Trigonal GeBi3InTe7 from first principles

This crystal was modelled from GeBi3SbTe7 (P3m1; itself made from GeBi4Te7 by substitution) by replacing Sb by In.

Method
Our DFT code relaxed the cell in rVV10, with our DFT code's soft PAW datasets, plane waves to 420 eV, Gaussian smearing of 0.1 eV. That geometry also served for the hybrid HSE06@PBE (GPAW) and r2SCAN (VASP).

Computing times, on virtual CPUs of a shared Intel Xeon (Granite Rapids) server
Method | k-points | One run
rVV10 (our DFT code) | 8×8×2 | 3.5 min on 2 CPUs
r2SCAN (VASP) | 8×8×2 | not given
HSE06@PBE (GPAW) | 5×5×1 | not given
One run is the wall time to compute the 12-atom cell from scratch, at fixed geometry with those k-points, plus any analysis of its bands, orbitals and charges, which differs between methods.

The HSE06@PBE k-mesh misses a band edge, which was reached by a step of 0.18 eV along the rVV10 bands. Spin-orbit coupling is left out of the properties listed below, though the crystal holds Bi and Te. The geometry comes from the rVV10 functional, which tends to make lattice constants too large, by up to about 3%.

Structure
The crystal is trigonal, P3m1 (No. 156), with a = 4.432 Å, c = 24.036 Å. Its sites are Ge 1a (0, 0, 0.9955); In 1c (2/3, 1/3, 0.8420); Te 1b (1/3, 2/3, 0.9252), 1a (0, 0, 0.5017), 1a (0, 0, 0.7800), 1a (0, 0, 0.2271), 1c (2/3, 1/3, 0.0651), 1c (2/3, 1/3, 0.3415), 1b (1/3, 2/3, 0.6630); Bi 1b (1/3, 2/3, 0.4154), 1c (2/3, 1/3, 0.5898), 1b (1/3, 2/3, 0.1537). In has 6 Te at 2.96 to 3.25 Å; Ge has 6 Te at 3.06 to 3.07 Å; Bi has 6 Te at 3.11 to 3.33 Å.

Properties
Band gap (eV): rVV10 gives 0.18, HSE06@PBE gives 0.46, r2SCAN gives 0.34
Formation energy (eV/atom): rVV10 gives −0.202
Volume per atom (Å³): rVV10 gives 34.07